Magnetic moments of Cr4Pb2O9F2 (C2/m)

The starting structure is that of Pb2Ti4O9F2 (C2/m), with Ti replaced by Cr.

Method
VASP relaxed the atoms and the lattice in PBE+U, with PBE PAW potentials (O, F, Cr_pv, Pb_d), a 520 eV cutoff, Gaussian smearing of 0.05 eV, U = 3.7 eV on Cr d and 6×6×6 k-points along the computed cell's own vectors. r2SCAN was run once at that geometry, with no U, from the same starting spins. Its potential for Cr has the 3p shell in the core. The spins are collinear and spin–orbit coupling is left out, so no moment has an orbital part. An atom's moment is the part within a sphere round it, so the atoms' moments needn't add up to the cell's. In a test, such moments on V to Ni lay typically 0.2 to 0.4 μB from measured ordered moments. In a test, a search of spin orders like the one below ended with antiparallel spins for three in four known antiferromagnets, and with parallel ones for seven in eight ferromagnets.

Computing times, on virtual CPUs of a shared Intel Xeon server
Method | k-points | Work | Runs | Total CPU time
PBE+U (VASP) | 6×6×6 | 1 cell of 17 atoms, relaxed | 10 | 21 h
r2SCAN (VASP) | 6×6×6 | 1 cell of 17 atoms, fixed geometry | 1 | 2.7 h
A total includes any relaxation, mostly from another method's geometry, and further runs for band edges, spin states, other properties or references, whose cells and meshes can differ.

In a metal, r2SCAN tends to overstate moments. The PBE+U formation energy is against the pure elements, each relaxed by the same method but with no U on Cr. It includes the fitted corrections of Wang et al. (2021) that the Materials Project uses: −0.687 eV for each O, −0.462 eV for each F and −1.999 eV for each Cr. In a test on known compounds, such values lay typically 0.05 eV per atom from measured enthalpies, and over 0.18 in one case of ten. It doesn't show whether the crystal is stable against other compounds.

Structure
The crystal is monoclinic (C2/m). Its 17-atom cell in fractional coordinates:
a, b, c = 3.804, 7.52, 7.743 Å; α, β, γ = 84°, 104.22°, 104.65°
O 0.1958 0.1464 0.2451
O 0.8042 0.8536 0.7549
O 0.85 0.2707 0.4293
O 0.15 0.7293 0.5707
O 0.5 0 0
O 0.4352 0.536 0.3344
O 0.5648 0.464 0.6656
O 0.619 0.8876 0.3504
O 0.381 0.1124 0.6496
F 0.7134 0.3575 0.0692
F 0.2866 0.6425 0.9308
Cr 0.6647 0.1043 0.2251
Cr 0.3353 0.8957 0.7749
Cr 0.6206 0.7003 0.541
Cr 0.3794 0.2997 0.459
Pb 0.0774 0.3234 0.8315
Pb 0.9226 0.6766 0.1685

Spin moments in μB, in the same order of atoms:
PBE+U: −0.16 −0.16 −0.17 −0.17 −0.24 −0.10 −0.10 −0.24 −0.24 −0.02 −0.02 2.35 2.35 2.46 2.46 −0.02 −0.02
r2SCAN: −0.10 −0.10 −0.12 −0.12 −0.16 −0.06 −0.06 −0.17 −0.17 −0.01 −0.01 2.14 2.14 2.34 2.34 −0.01 −0.01

Results
Property | Method and value
Net spin moment of the 17-atom cell | PBE+U gives 8.00 μB, r2SCAN gives 7.99 μB
Formation energy | PBE+U gives −2.012 eV/atom
Volume | PBE+U gives 12.21 Å³ per atom

In PBE+U the state given has parallel spins, and no gap or one of under 0.1 eV. Its spins started with sizes of 4 μB on Cr. The crystal was first relaxed from a start with parallel spins, and two other patterns of signs were then tried at that geometry. The first state is the one given. The nearest other had antiparallel spins that cancel, and lay 82 meV per atom of Cr above it. An order that wasn't tried may lie lower. The relaxation kept the symmetry of the atoms and their starting spins. Any distortions of under 0.02 Å were then averaged out.